Relaxed structures: Y2ScGaN4

In Y2ScGaN4, one Y atom in 8 was replaced by Al or Ca. All runs used one cell of 32 atoms, in which the atoms and the lattice relaxed.

Y2ScGaN4 (R-3m), relaxed in r2SCAN (VASP):
{"group": "R-3m", "cell": {"a": 3.31, "c": 31.645}, "sites": [["Ga", "3a", 0, 0, 0], ["N", "6c", 0, 0, 0.126], ["N", "6c", 0, 0, 0.3699], ["Sc", "3b", 0, 0, 0.5], ["Y", "6c", 0, 0, 0.2529]]}

Al substituting for Y in Y2ScGaN4 (R-3m), 1 in 8, relaxed in r2SCAN (VASP):
32
Lattice="-3.3688 5.8349 0 -3.1964 -5.7354 -0.1878 0.2422 4.0298 10.6426" pbc="T T T"
Ga -6.311 0.246 0.183
N -2.911 -3.739 1.121
N -1.318 -0.761 1.114
N -4.693 -0.652 1.121
N -3.117 2.09 1.099
Y -3.013 -1.74 2.346
Y -1.437 1.134 2.556
Y -4.686 1.184 2.586
Y -3.105 4.023 2.556
N -3.082 0.165 3.962
N -1.506 3.02 4.032
N -4.767 3.083 3.962
N -3.193 5.936 4.027
Sc -3.073 -3.698 5.169
Sc -4.739 -0.813 5.169
Sc -4.806 5.005 5.25
Sc -3.141 2.076 5.268
N -3.135 -1.81 6.478
N -4.859 1.085 6.481
N -1.441 1.012 6.592
N -3.213 4.081 6.592
Al -3.125 5.975 7.745
Y -3.146 0.085 7.92
Y -4.868 3.067 7.92
Y -1.59 2.972 8.101
N -1.936 5.034 9.153
N -3.345 7.476 9.153
N -3.317 1.974 9.305
N -4.936 4.93 9.376
Ga -1.782 6.751 10.261
Ga -3.202 4.193 10.446
Ga -4.707 6.8 10.446

Al substituting for Y in Y2ScGaN4 (R-3m), 1 in 8, relaxed in PBEsol (VASP):
32
Lattice="-3.3309 5.7693 0 -3.1805 -5.6824 -0.1386 0.1708 3.9448 10.5083" pbc="T T T"
Ga -6.295 0.212 0.166
N -1.386 -0.801 1.047
N -2.971 -3.729 1.119
N -4.715 -0.709 1.119
N -3.132 2.038 1.102
Y -3.053 -1.763 2.365
Y -1.473 1.085 2.531
Y -3.127 3.951 2.531
Y -4.7 1.132 2.568
N -3.106 0.122 3.928
N -4.778 3.018 3.928
N -1.535 2.96 3.973
N -3.206 5.841 3.973
Sc -3.092 -3.691 5.153
Sc -4.743 -0.832 5.153
Sc -3.15 2.027 5.237
Sc -4.805 4.918 5.21
N -3.146 -1.816 6.431
N -4.847 1.047 6.43
N -1.477 0.988 6.517
N -3.214 3.996 6.517
Al -3.136 5.881 7.683
Y -3.156 0.066 7.873
Y -4.851 3.003 7.873
Y -1.594 2.926 8.019
N -1.915 4.963 9.069
N -3.321 7.398 9.069
N -3.288 1.948 9.244
N -4.908 4.858 9.281
Ga -1.766 6.673 10.203
Ga -3.185 4.076 10.368
Ga -4.724 6.742 10.368

Ca substituting for Y in Y2ScGaN4 (R-3m), 1 in 8, relaxed in r2SCAN (VASP):
{"group": "R3m", "cell": {"a": 6.613, "c": 31.701}, "sites": [["Ca", "3a", 0, 0, 0.747], ["Ga", "3a", 0, 0, 0.0007], ["Ga", "9b", 0.1689, 0.3379, 0.3339], ["N", "3a", 0, 0, 0.1258], ["N", "3a", 0, 0, 0.3701], ["N", "3a", 0, 0, 0.6299], ["N", "3a", 0, 0, 0.8736], ["N", "9b", 0.0012, 0.5006, 0.8742], ["N", "9b", 0.0066, 0.5033, 0.1274], ["N", "9b", 0.167, 0.334, 0.9628], ["N", "9b", 0.1689, 0.3379, 0.7019], ["Sc", "3a", 0, 0, 0.4998], ["Sc", "9b", 0.002, 0.501, 0.4996], ["Y", "3a", 0, 0, 0.2531], ["Y", "9b", 0.1668, 0.3336, 0.5864], ["Y", "9b", 0.167, 0.3339, 0.0804]]}

Ca substituting for Y in Y2ScGaN4 (R-3m), 1 in 8, relaxed in PBEsol (VASP):
{"group": "R3m", "cell": {"a": 6.575, "c": 31.425}, "sites": [["Ca", "3a", 0, 0, 0.747], ["Ga", "3a", 0, 0, 0.0006], ["Ga", "9b", 0.1687, 0.3373, 0.3339], ["N", "3a", 0, 0, 0.126], ["N", "3a", 0, 0, 0.3702], ["N", "3a", 0, 0, 0.6296], ["N", "3a", 0, 0, 0.8735], ["N", "9b", 0.0012, 0.5006, 0.8741], ["N", "9b", 0.0066, 0.5033, 0.1274], ["N", "9b", 0.1671, 0.3341, 0.9627], ["N", "9b", 0.1688, 0.3376, 0.7021], ["Sc", "3a", 0, 0, 0.4998], ["Sc", "9b", 0.0019, 0.501, 0.4996], ["Y", "3a", 0, 0, 0.253], ["Y", "9b", 0.1668, 0.3336, 0.5863], ["Y", "9b", 0.1669, 0.3339, 0.0805]]}
